Relaxed structures: MgY2Sn9

One point defect at a time was put into MgY2Sn9: Y vacancy; O interstitial; H interstitial. The perfect cell has 24 atoms. Its lattice was held, and the atoms relaxed.

MgY2Sn9 (P4/mmm), relaxed in r2SCAN:
{"group": "P4/mmm", "cell": {"a": 4.628, "c": 14.433}, "sites": [["Mg", "1a", 0, 0, 0], ["Sn", "1c", 0.5, 0.5, 0], ["Sn", "2e", 0, 0.5, 0.5], ["Sn", "2h", 0.5, 0.5, 0.3305], ["Sn", "4i", 0, 0.5, 0.1637], ["Y", "2g", 0, 0, 0.3417]]}

MgY2Sn9 (P4/mmm), relaxed in PBEsol:
{"group": "P4/mmm", "cell": {"a": 4.579, "c": 14.337}, "sites": [["Mg", "1a", 0, 0, 0], ["Sn", "1c", 0.5, 0.5, 0], ["Sn", "2e", 0, 0.5, 0.5], ["Sn", "2h", 0.5, 0.5, 0.3317], ["Sn", "4i", 0, 0.5, 0.1657], ["Y", "2g", 0, 0, 0.3426]]}

MgY2Sn9 (P4/mmm), relaxed in r2SCAN+D3(BJ)-ATM:
{"group": "P4/mmm", "cell": {"a": 4.604, "c": 14.355}, "sites": [["Mg", "1a", 0, 0, 0], ["Sn", "1c", 0.5, 0.5, 0], ["Sn", "2e", 0, 0.5, 0.5], ["Sn", "2h", 0.5, 0.5, 0.3306], ["Sn", "4i", 0, 0.5, 0.1636], ["Y", "2g", 0, 0, 0.3413]]}

A neutral Y vacancy in MgY2Sn9 (P4/mmm), 24-atom cell, relaxed in r2SCAN:
{"group": "I4mm", "cell": {"a": 6.544, "c": 28.865}, "sites": [["Mg", "2a", 0, 0, 0.5109], ["Mg", "2a", 0, 0, 0.9992], ["Sn", "4b", 0, 0.5, 0.0003], ["Sn", "4b", 0, 0.5, 0.167], ["Sn", "4b", 0, 0.5, 0.3318], ["Sn", "8c", 0.2384, 0.2384, 0.2458], ["Sn", "8c", 0.2388, 0.2388, 0.0855], ["Sn", "8c", 0.2493, 0.2493, 0.9172], ["Y", "2a", 0, 0, 0.3296], ["Y", "2a", 0, 0, 0.6716], ["Y", "2a", 0, 0, 0.8256]]}

A neutral Y vacancy in MgY2Sn9 (P4/mmm), 24-atom cell, relaxed in PBEsol:
{"group": "I4mm", "cell": {"a": 6.475, "c": 28.675}, "sites": [["Mg", "2a", 0, 0, 0.0003], ["Mg", "2a", 0, 0, 0.5048], ["Sn", "4b", 0, 0.5, 0.0008], ["Sn", "4b", 0, 0.5, 0.1674], ["Sn", "4b", 0, 0.5, 0.3316], ["Sn", "8c", 0.2405, 0.2405, 0.2466], ["Sn", "8c", 0.2431, 0.2431, 0.086], ["Sn", "8c", 0.2493, 0.2493, 0.9165], ["Y", "2a", 0, 0, 0.3291], ["Y", "2a", 0, 0, 0.6725], ["Y", "2a", 0, 0, 0.8267]]}

A neutral Y vacancy in MgY2Sn9 (P4/mmm), 24-atom cell, relaxed in r2SCAN+D3(BJ)-ATM:
{"group": "I4mm", "cell": {"a": 6.511, "c": 28.71}, "sites": [["Mg", "2a", 0, 0, 0.5094], ["Mg", "2a", 0, 0, 0.9994], ["Sn", "4b", 0, 0.5, 0.0005], ["Sn", "4b", 0, 0.5, 0.1668], ["Sn", "4b", 0, 0.5, 0.332], ["Sn", "8c", 0.2385, 0.2385, 0.2458], ["Sn", "8c", 0.2394, 0.2394, 0.0853], ["Sn", "8c", 0.2492, 0.2492, 0.9174], ["Y", "2a", 0, 0, 0.3301], ["Y", "2a", 0, 0, 0.6713], ["Y", "2a", 0, 0, 0.826]]}

A neutral O interstitial in MgY2Sn9 (P4/mmm), 24-atom cell, relaxed in r2SCAN:
25
Lattice="-4.6275 4.6275 0 -4.6275 -4.6275 0 4.6275 0 14.4325" pbc="T T T"
Sn -6.941 -0.003 2.034
Sn -2.314 0.169 2.077
Sn -4.638 -2.007 2.27
Sn -4.617 2.621 2.27
O -6.941 0.719 4.219
Sn -2.314 -1.774 4.603
Sn -2.314 1.896 4.653
Y -5.03 -0.076 5.008
Y 0.402 -0.076 5.008
Sn -4.521 -2.395 7.215
Sn -0.106 -2.395 7.215
Sn -2.314 0.089 7.234
Sn -2.314 4.471 7.451
Sn -2.314 -2.434 9.611
Y -4.581 -0.122 9.564
Y -0.047 -0.122 9.564
Sn -2.314 2.216 9.603
Sn 2.314 -0.112 11.942
Sn -0.021 -2.439 12.011
Sn -2.314 -0.048 12.004
Sn 0.021 2.189 12.011
Sn -2.314 -2.359 14.184
Mg 0.105 -0.087 14.218
Sn -2.314 2.163 14.248
Mg -0.105 4.54 14.218

A neutral O interstitial in MgY2Sn9 (P4/mmm), 24-atom cell, relaxed in PBEsol:
25
Lattice="-4.5786 4.5786 0 -4.5786 -4.5786 0 4.5786 0 14.3375" pbc="T T T"
Sn -6.868 -0.063 1.986
Sn -2.289 0.054 2.151
Sn -4.617 -2.159 2.288
Sn -4.54 2.42 2.288
O -6.868 0.65 4.165
Sn -2.289 -1.812 4.669
Sn -2.289 1.945 4.676
Y -4.923 -0.04 4.914
Y 0.344 -0.04 4.914
Sn -4.487 -2.338 7.143
Sn -0.092 -2.338 7.143
Sn -2.289 0.1 7.198
Sn -2.289 4.455 7.334
Sn -2.289 -2.359 9.534
Y -4.555 -0.079 9.473
Y -0.024 -0.079 9.473
Sn -2.289 2.221 9.54
Sn 2.289 -0.092 11.847
Sn -0.019 -2.367 11.902
Sn -2.289 -0.03 11.913
Sn 0.019 2.212 11.902
Sn 2.289 2.203 14.106
Mg 0.06 -0.051 14.176
Sn -2.289 2.218 14.175
Mg -0.06 4.527 14.176

A neutral O interstitial in MgY2Sn9 (P4/mmm), 24-atom cell, relaxed in r2SCAN+D3(BJ)-ATM:
25
Lattice="-4.604 4.604 0 -4.604 -4.604 0 4.604 0 14.3549" pbc="T T T"
Sn -6.906 -0.024 2.002
Sn -2.302 0.13 2.09
Sn -4.626 -2.046 2.26
Sn -4.582 2.558 2.26
O -6.906 0.701 4.17
Sn -2.302 -1.787 4.6
Sn -2.302 1.907 4.639
Y -4.983 -0.068 4.961
Y 0.379 -0.068 4.961
Sn -4.499 -2.374 7.168
Sn -0.105 -2.373 7.168
Sn -2.302 0.096 7.196
Sn -2.302 4.46 7.39
Y -4.559 -0.109 9.51
Y -0.045 -0.109 9.51
Sn -2.302 -2.41 9.558
Sn -2.302 2.217 9.554
Sn -0.021 -2.412 11.946
Sn 2.302 -0.108 11.88
Sn -2.302 -0.043 11.949
Sn 0.021 2.192 11.946
Sn -2.302 -2.364 14.112
Mg 0.092 -0.072 14.161
Sn -2.302 2.179 14.18
Mg -0.092 4.532 14.161

A neutral H interstitial in MgY2Sn9 (P4/mmm), 24-atom cell, relaxed in r2SCAN:
25
Lattice="-4.6275 4.6275 0 -4.6275 -4.6275 0 4.6275 0 14.4325" pbc="T T T"
Mg -0.137 -0.016 0.007
Mg -4.765 0.201 0.007
Sn -4.839 -2.221 2.159
Sn -2.285 0.022 2.427
Sn -6.913 0.163 2.427
Sn -4.609 2.406 2.446
H -4.173 -2.221 4.219
Sn -2.49 2.406 4.808
Sn -1.982 -2.221 4.918
Y -4.552 -0.208 4.935
Y 0.076 0.393 4.935
Sn 0.083 -2.221 7.222
Sn -2.275 -4.519 7.251
Sn -2.275 0.077 7.251
Sn -4.638 -2.221 7.372
Y -4.594 0.129 9.575
Y 0.033 0.056 9.575
Sn -2.304 -2.221 9.687
Sn -2.284 2.406 9.717
Sn -0.081 2.406 12.023
Sn -0.079 -2.221 12.126
Sn -2.339 0.084 12.108
Sn 2.289 0.101 12.108
Sn 2.107 -2.221 14.41
Sn 2.125 2.406 14.411

A neutral H interstitial in MgY2Sn9 (P4/mmm), 24-atom cell, relaxed in PBEsol:
25
Lattice="-4.5786 4.5786 0 -4.5786 -4.5786 0 4.5786 0 14.3375" pbc="T T T"
Sn -4.691 -2.198 2.187
Sn -2.311 0.049 2.426
Sn -6.889 0.134 2.426
Sn -4.568 2.381 2.399
H -4.273 -2.198 4.313
Sn -2.035 -2.198 4.841
Sn -2.47 2.381 4.789
Y -4.556 -0.155 4.926
Y 0.023 0.339 4.926
Sn -2.283 -4.474 7.207
Sn 0.039 -2.198 7.18
Sn -2.283 0.079 7.207
Sn -4.601 -2.198 7.309
Y -4.577 0.123 9.504
Y 0.002 0.06 9.504
Sn -2.299 -2.198 9.618
Sn -2.28 2.381 9.63
Sn -0.034 2.381 11.933
Sn -0.024 -2.198 12.015
Sn -2.303 0.086 12
Sn 2.276 0.097 12
Sn -2.359 -2.198 14.304
Sn 2.228 -2.198 14.312
Mg 4.531 0.028 14.336
Mg -0.048 0.155 14.336

A neutral H interstitial in MgY2Sn9 (P4/mmm), 24-atom cell, relaxed in r2SCAN+D3(BJ)-ATM:
25
Lattice="-4.604 4.604 0 -4.604 -4.604 0 4.604 0 14.3549" pbc="T T T"
Mg -0.116 -0.002 0.007
Mg -4.72 0.186 0.007
Sn -4.796 -2.21 2.15
Sn -2.296 0.029 2.406
Sn -6.9 0.155 2.406
Sn -4.591 2.394 2.419
H -4.144 -2.21 4.217
Sn -2.478 2.394 4.78
Sn -1.988 -2.21 4.882
Y -4.544 -0.193 4.904
Y 0.06 0.377 4.904
Sn -2.274 -4.494 7.213
Sn 0.076 -2.21 7.185
Sn -2.274 0.074 7.213
Sn -4.621 -2.21 7.329
Y -4.583 0.129 9.53
Y 0.021 0.055 9.53
Sn -2.301 -2.21 9.638
Sn -2.279 2.394 9.663
Sn -2.326 0.083 12.045
Sn 2.278 0.101 12.045
Sn -0.069 2.394 11.964
Sn -0.06 -2.21 12.065
Sn 2.14 -2.21 14.336
Sn 2.14 2.394 14.331
